Relaxed structures: ZrN

In ZrN, a fraction x of the Zr atoms was replaced by V. Every composition used one cell of 8 atoms with 4 of these sites, and the atoms and the lattice relaxed.

ZrN (Fm-3m), relaxed in r2SCAN (VASP):
{"group": "Fm-3m", "cell": {"a": 4.588}, "sites": [["N", "4b", 0, 0, 0.5], ["Zr", "4a", 0, 0, 0]]}

ZrN (Fm-3m), relaxed in SCAN (VASP):
{"group": "Fm-3m", "cell": {"a": 4.583}, "sites": [["N", "4b", 0, 0, 0.5], ["Zr", "4a", 0, 0, 0]]}

Zr3VN4 (Pm-3m), spin-polarized, not the ground state, relaxed in r2SCAN (VASP):
{"group": "Pm-3m", "cell": {"a": 4.526}, "sites": [["N", "1b", 0.5, 0.5, 0.5], ["N", "3d", 0, 0, 0.5], ["V", "1a", 0, 0, 0], ["Zr", "3c", 0, 0.5, 0.5]]}

Zr3VN4 (Pm-3m), spin-polarized, not the ground state, relaxed in PBEsol (VASP):
{"group": "Pm-3m", "cell": {"a": 4.476}, "sites": [["N", "1b", 0.5, 0.5, 0.5], ["N", "3d", 0, 0, 0.5], ["V", "1a", 0, 0, 0], ["Zr", "3c", 0, 0.5, 0.5]]}

ZrVN2 (P4/mmm), spin-polarized, relaxed in r2SCAN (VASP):
{"group": "P4/mmm", "cell": {"a": 3.138, "c": 4.447}, "sites": [["N", "1b", 0, 0, 0.5], ["N", "1c", 0.5, 0.5, 0], ["V", "1d", 0.5, 0.5, 0.5], ["Zr", "1a", 0, 0, 0]]}

ZrVN2 (P4/mmm), spin-polarized, relaxed in SCAN (VASP):
{"group": "P4/mmm", "cell": {"a": 3.137, "c": 4.453}, "sites": [["N", "1b", 0, 0, 0.5], ["N", "1c", 0.5, 0.5, 0], ["V", "1d", 0.5, 0.5, 0.5], ["Zr", "1a", 0, 0, 0]]}

ZrV3N4 (Pm-3m), unstable to distortion according to a learned potential, relaxed in r2SCAN (VASP):
{"group": "Pm-3m", "cell": {"a": 4.262}, "sites": [["N", "1b", 0.5, 0.5, 0.5], ["N", "3d", 0, 0, 0.5], ["V", "3c", 0, 0.5, 0.5], ["Zr", "1a", 0, 0, 0]]}
